Relaxed structures: Sn2GeTe3

In Sn2GeTe3, a fraction x of the Ge atoms was replaced by Pb. Every composition used one cell of 12 atoms with 2 of these sites, and the atoms and the lattice relaxed.

Sn2GeTe3 (C2/m), relaxed in r2SCAN (VASP):
{"group": "C2/m", "cell": {"a": 7.629, "b": 4.405, "c": 10.83, "beta": 90.03}, "sites": [["Ge", "2c", 0, 0, 0.5], ["Sn", "4i", 0.1668, 0.5, 0.8259], ["Te", "2a", 0, 0, 0], ["Te", "4i", 0.1665, 0.5, 0.348]]}

Sn2GeTe3 (C2/m), relaxed in LDA (VASP):
{"group": "C2/m", "cell": {"a": 7.48, "b": 4.319, "c": 10.627, "beta": 90.01}, "sites": [["Ge", "2c", 0, 0, 0.5], ["Sn", "4i", 0.1668, 0.5, 0.8256], ["Te", "2a", 0, 0, 0], ["Te", "4i", 0.1665, 0.5, 0.3489]]}

Sn4PbGeTe6 (C2/m), relaxed in LDA (VASP):
{"group": "C2/m", "cell": {"a": 22.751, "b": 4.384, "c": 7.623, "beta": 109.42}, "sites": [["Ge", "2d", 0, 0.5, 0.5], ["Pb", "2a", 0, 0, 0], ["Sn", "4i", 0.1627, 0.5, 0.9938], ["Sn", "4i", 0.1683, 0, 0.5041], ["Te", "4i", 0.0784, 0, 0.7293], ["Te", "4i", 0.0836, 0.5, 0.2664], ["Te", "4i", 0.2477, 0, 0.2394]]}

Sn2PbTe3 (C2/m), relaxed in r2SCAN (VASP):
{"group": "C2/m", "cell": {"a": 7.864, "b": 4.543, "c": 11.141, "beta": 90.01}, "sites": [["Pb", "2c", 0, 0, 0.5], ["Sn", "4i", 0.1666, 0.5, 0.1635], ["Te", "2a", 0, 0, 0], ["Te", "4i", 0.1668, 0.5, 0.6737]]}

Sn2PbTe3 (C2/m), relaxed in LDA (VASP):
{"group": "C2/m", "cell": {"a": 7.701, "b": 4.446, "c": 10.909, "beta": 90.01}, "sites": [["Pb", "2c", 0, 0, 0.5], ["Sn", "4i", 0.1666, 0.5, 0.8365], ["Te", "2a", 0, 0, 0], ["Te", "4i", 0.1668, 0.5, 0.3264]]}
